Relaxed structures: NaCd2InS4

Films of NaCd2InS4 with (100) faces were cut to different thicknesses. Each has the bulk's composition, and bare surfaces. Indices refer to the conventional cell of the ordered crystal (I-42m). On the tetragonal axes of the simpler crystal in which Na and In aren't told apart, (100) is of the type {110}. The in-plane lattice was held at the bulk's, and all atoms relaxed.

NaCd2InS4 (I-42m), relaxed in HSE06:
{"group": "I-42m", "cell": {"a": 6.066, "c": 11.355}, "sites": [["Cd", "4d", 0, 0.5, 0.25], ["In", "2b", 0, 0, 0.5], ["Na", "2a", 0, 0, 0], ["S", "8i", 0.2328, 0.2328, 0.6276]]}

The (100) surface of NaCd2InS4 (I-42m), 6.0 Å film, relaxed in HSE06:
16
Lattice="6.0653 0 0 0 11.3679 0 0 0 18.8346" pbc="T T F"
S 1.83 1.728 6.522
S 4.235 9.64 6.522
Na 3.033 5.684 7.567
In 3.033 0 7.675
Cd 0.36 2.262 8.342
Cd 5.706 9.106 8.342
S 1.41 4.403 9.379
S 4.655 6.965 9.379
S 4.443 1.281 9.456
S 1.622 10.087 9.456
Cd 3.392 3.422 10.492
Cd 2.673 7.946 10.492
In 0 5.684 11.16
Na 0 0 11.268
S 4.863 3.956 12.313
S 1.202 7.412 12.313

The (100) surface of NaCd2InS4 (I-42m), 6.0 Å film, relaxed in PBEsol:
16
Lattice="6.0256 0 0 0 11.2393 0 0 0 18.8346" pbc="T T F"
S 1.832 1.754 6.545
S 4.194 9.486 6.545
Na 3.013 5.62 7.527
In 3.013 0 7.688
Cd 0.369 2.209 8.381
Cd 5.656 9.03 8.381
S 1.404 4.365 9.362
S 4.621 6.875 9.362
S 4.417 1.255 9.473
S 1.609 9.984 9.473
Cd 3.382 3.41 10.454
Cd 2.644 7.829 10.454
In 0 5.62 11.147
Na 0 0 11.308
S 4.844 3.866 12.29
S 1.181 7.373 12.29

The (100) surface of NaCd2InS4 (I-42m), 6.0 Å film, relaxed in r2SCAN:
16
Lattice="6.0702 0 0 0 11.2899 0 0 0 18.8346" pbc="T T F"
S 1.844 1.748 6.522
S 4.226 9.542 6.522
Na 3.035 5.645 7.513
In 3.035 0 7.67
Cd 0.371 2.226 8.361
Cd 5.699 9.064 8.361
S 1.417 4.392 9.37
S 4.653 6.898 9.37
S 4.452 1.253 9.464
S 1.618 10.037 9.464
Cd 3.406 3.419 10.473
Cd 2.664 7.871 10.473
In 0 5.645 11.164
Na 0 0 11.321
S 4.879 3.897 12.313
S 1.191 7.393 12.313

The (100) surface of NaCd2InS4 (I-42m), 9.0 Å film, relaxed in HSE06:
24
Lattice="6.0653 0 0 0 11.3679 0 0 0 21.8473" pbc="T T F"
S 1.746 1.643 6.416
S 4.319 9.725 6.416
In 3.033 0 7.611
Na 3.033 5.684 7.825
Cd 0.3 2.276 8.204
Cd 5.765 9.092 8.204
S 4.375 1.406 9.33
S 1.691 9.962 9.33
S 1.411 4.275 9.466
S 4.655 7.093 9.466
Na 0 0 10.924
Cd 3.033 2.9 10.924
In 0 5.684 10.924
Cd 3.033 8.468 10.924
S 4.655 4.275 12.381
S 1.411 7.093 12.381
S 1.691 1.406 12.517
S 4.375 9.962 12.517
Cd 5.765 2.276 13.643
Cd 0.3 9.092 13.643
Na 3.033 5.684 14.022
In 3.033 0 14.237
S 4.319 1.643 15.432
S 1.746 9.725 15.432

The (100) surface of NaCd2InS4 (I-42m), 9.0 Å film, relaxed in PBEsol:
24
Lattice="6.0256 0 0 0 11.2393 0 0 0 21.8473" pbc="T T F"
S 1.723 1.64 6.429
S 4.303 9.6 6.429
In 3.013 0 7.628
Na 3.013 5.62 7.808
Cd 0.305 2.222 8.241
Cd 5.721 9.017 8.241
S 4.338 1.391 9.35
S 1.688 9.848 9.35
S 1.409 4.215 9.462
S 4.616 7.024 9.462
Na 0 0 10.924
Cd 3.013 2.885 10.924
In 0 5.62 10.924
Cd 3.013 8.355 10.924
S 4.616 4.215 12.386
S 1.409 7.024 12.386
S 1.688 1.391 12.497
S 4.338 9.848 12.497
Cd 5.721 2.222 13.606
Cd 0.305 9.017 13.606
Na 3.013 5.62 14.039
In 3.013 0 14.219
S 4.303 1.64 15.419
S 1.723 9.6 15.419

The (100) surface of NaCd2InS4 (I-42m), 9.0 Å film, relaxed in r2SCAN:
24
Lattice="6.0702 0 0 0 11.2899 0 0 0 21.8473" pbc="T T F"
S 1.745 1.642 6.403
S 4.325 9.648 6.403
In 3.035 0 7.604
Na 3.035 5.645 7.775
Cd 0.309 2.239 8.214
Cd 5.761 9.051 8.214
S 4.378 1.39 9.336
S 1.692 9.9 9.336
S 1.419 4.25 9.455
S 4.651 7.04 9.455
Na 0 0 10.924
Cd 3.035 2.893 10.924
In 0 5.645 10.924
Cd 3.035 8.397 10.924
S 4.651 4.25 12.393
S 1.419 7.04 12.393
S 1.692 1.39 12.511
S 4.378 9.9 12.511
Cd 5.761 2.239 13.633
Cd 0.309 9.051 13.633
Na 3.035 5.645 14.072
In 3.035 0 14.243
S 4.325 1.642 15.445
S 1.745 9.648 15.445

The (100) surface of NaCd2InS4 (I-42m), 12.1 Å film, relaxed in HSE06:
32
Lattice="6.0653 0 0 0 11.3679 0 0 0 24.86" pbc="T T F"
S 1.786 1.7 6.418
S 4.28 9.668 6.418
In 3.033 0 7.57
Na 3.033 5.684 7.787
Cd 0.329 2.261 8.23
Cd 5.736 9.107 8.23
S 4.416 1.318 9.325
S 1.649 10.05 9.325
S 1.439 4.278 9.466
S 4.627 7.09 9.466
Cd 3.092 2.856 10.859
In 0 5.684 10.918
Cd 2.973 8.511 10.859
Na 0 0 11.07
S 4.708 4.18 12.317
S 1.357 7.188 12.317
S 1.676 1.504 12.543
S 4.39 9.864 12.543
Na 3.033 5.684 13.79
In 3.033 0 13.942
Cd 0.06 2.828 14.001
Cd 6.006 8.54 14.001
S 4.471 1.406 15.395
S 1.594 9.962 15.395
S 1.384 4.366 15.535
S 4.682 7.002 15.535
Cd 3.362 3.423 16.63
Cd 2.704 7.945 16.63
Na 0 0 17.073
In 0 5.684 17.29
S 4.818 3.984 18.442
S 1.247 7.384 18.442

The (100) surface of NaCd2InS4 (I-42m), 12.1 Å film, relaxed in PBEsol:
32
Lattice="6.0256 0 0 0 11.2393 0 0 0 24.86" pbc="T T F"
S 1.775 1.716 6.454
S 4.251 9.523 6.454
In 3.013 0 7.593
Na 3.013 5.62 7.764
Cd 0.34 2.201 8.293
Cd 5.686 9.039 8.293
S 4.39 1.275 9.364
S 1.635 9.964 9.364
S 1.443 4.224 9.468
S 4.583 7.015 9.468
Cd 3.072 2.828 10.853
In 0 5.62 10.927
Cd 2.954 8.412 10.853
Na 0 0 11.123
S 4.683 4.103 12.318
S 1.343 7.137 12.318
S 1.67 1.517 12.542
S 4.356 9.722 12.542
Na 3.013 5.62 13.737
In 3.013 0 13.933
Cd 0.059 2.792 14.007
Cd 5.966 8.447 14.007
S 4.456 1.396 15.392
S 1.57 9.844 15.392
S 1.378 4.345 15.496
S 4.648 6.894 15.496
Cd 3.352 3.419 16.567
Cd 2.673 7.82 16.567
Na 0 0 17.096
In 0 5.62 17.267
S 4.787 3.903 18.406
S 1.238 7.336 18.406

The (100) surface of NaCd2InS4 (I-42m), 12.1 Å film, relaxed in r2SCAN:
32
Lattice="6.0702 0 0 0 11.2899 0 0 0 24.86" pbc="T T F"
S 1.792 1.712 6.41
S 4.279 9.578 6.41
In 3.035 0 7.558
Na 3.035 5.645 7.728
Cd 0.343 2.221 8.249
Cd 5.727 9.069 8.249
S 4.426 1.285 9.333
S 1.644 10.005 9.333
S 1.449 4.257 9.452
S 4.621 7.032 9.452
Cd 3.093 2.839 10.845
Cd 2.977 8.451 10.845
In 0 5.645 10.919
Na 0 0 11.092
S 4.712 4.139 12.319
S 1.358 7.151 12.319
S 1.677 1.506 12.541
S 4.393 9.784 12.541
Na 3.035 5.645 13.768
In 3.035 0 13.941
Cd 0.058 2.806 14.015
Cd 6.012 8.484 14.015
S 4.485 1.387 15.408
S 1.586 9.902 15.408
S 1.391 4.36 15.527
S 4.679 6.93 15.527
Cd 3.378 3.424 16.611
Cd 2.692 7.866 16.611
Na 0 0 17.132
In 0 5.645 17.302
S 4.827 3.933 18.45
S 1.243 7.357 18.45

The (100) surface of NaCd2InS4 (I-42m), 15.1 Å film, relaxed in HSE06:
40
Lattice="6.0653 0 0 0 11.3679 0 0 0 27.8727" pbc="T T F"
S 1.769 1.677 6.402
S 4.296 9.691 6.402
In 3.033 0 7.57
Na 3.033 5.684 7.788
Cd 0.315 2.254 8.208
Cd 5.75 9.114 8.208
S 4.402 1.334 9.322
S 1.664 10.034 9.322
S 1.428 4.265 9.444
S 4.637 7.103 9.444
Cd 3.071 2.861 10.869
In 0 5.684 10.886
Cd 2.994 8.507 10.869
Na 0 0 11.033
S 4.663 4.244 12.306
S 1.402 7.124 12.306
S 1.648 1.495 12.536
S 4.417 9.873 12.536
In 3.033 0 13.936
Cd 0 2.857 13.936
Na 3.033 5.684 13.936
Cd 0 8.511 13.936
S 4.417 1.495 15.337
S 1.648 9.873 15.337
S 1.402 4.244 15.567
S 4.663 7.124 15.567
Na 0 0 16.84
Cd 2.994 2.861 17.004
In 0 5.684 16.987
Cd 3.071 8.507 17.004
S 4.637 4.265 18.428
S 1.428 7.103 18.428
S 1.664 1.334 18.55
S 4.402 10.034 18.55
Cd 5.75 2.254 19.664
Cd 0.315 9.114 19.664
Na 3.033 5.684 20.085
In 3.033 0 20.303
S 4.296 1.677 21.47
S 1.769 9.691 21.47

The (100) surface of NaCd2InS4 (I-42m), 15.1 Å film, relaxed in PBEsol:
40
Lattice="6.0256 0 0 0 11.2393 0 0 0 27.8727" pbc="T T F"
S 1.748 1.681 6.439
S 4.277 9.559 6.439
In 3.013 0 7.601
Na 3.013 5.62 7.782
Cd 0.322 2.194 8.273
Cd 5.704 9.046 8.273
S 4.37 1.302 9.366
S 1.655 9.937 9.366
S 1.43 4.206 9.455
S 4.596 7.033 9.455
Cd 3.049 2.835 10.881
In 0 5.62 10.899
Cd 2.976 8.404 10.881
Na 0 0 11.075
S 4.626 4.185 12.32
S 1.4 7.054 12.32
S 1.636 1.499 12.538
S 4.39 9.741 12.538
In 3.013 0 13.936
Cd 0 2.829 13.936
Na 3.013 5.62 13.936
Cd 0 8.411 13.936
S 4.39 1.499 15.334
S 1.636 9.741 15.334
S 1.4 4.185 15.553
S 4.626 7.054 15.553
Na 0 0 16.798
Cd 2.976 2.835 16.992
In 0 5.62 16.974
Cd 3.049 8.404 16.992
S 4.596 4.206 18.418
S 1.43 7.033 18.418
S 1.655 1.302 18.506
S 4.37 9.937 18.506
Cd 5.704 2.194 19.6
Cd 0.322 9.046 19.6
Na 3.013 5.62 20.09
In 3.013 0 20.271
S 4.277 1.681 21.434
S 1.748 9.559 21.434

The (100) surface of NaCd2InS4 (I-42m), 15.1 Å film, relaxed in r2SCAN:
40
Lattice="6.0702 0 0 0 11.2899 0 0 0 27.8727" pbc="T T F"
S 1.77 1.681 6.387
S 4.3 9.609 6.387
In 3.035 0 7.556
Na 3.035 5.645 7.73
Cd 0.326 2.213 8.219
Cd 5.744 9.076 8.219
S 4.408 1.308 9.326
S 1.662 9.982 9.326
S 1.437 4.241 9.428
S 4.633 7.049 9.428
Cd 3.071 2.846 10.859
In 0 5.645 10.88
Cd 2.999 8.444 10.859
Na 0 0 11.042
S 4.661 4.215 12.307
S 1.409 7.075 12.307
S 1.647 1.49 12.529
S 4.424 9.8 12.529
In 3.035 0 13.936
Cd 0 2.841 13.936
Na 3.035 5.645 13.936
Cd 0 8.449 13.936
S 4.424 1.49 15.344
S 1.647 9.8 15.344
S 1.409 4.215 15.566
S 4.661 7.075 15.566
Na 0 0 16.83
Cd 2.999 2.846 17.014
In 0 5.645 16.993
Cd 3.071 8.444 17.014
S 4.633 4.241 18.445
S 1.437 7.049 18.445
S 1.662 1.308 18.547
S 4.408 9.982 18.547
Cd 5.744 2.213 19.654
Cd 0.326 9.076 19.654
Na 3.035 5.645 20.142
In 3.035 0 20.317
S 4.3 1.681 21.486
S 1.77 9.609 21.486
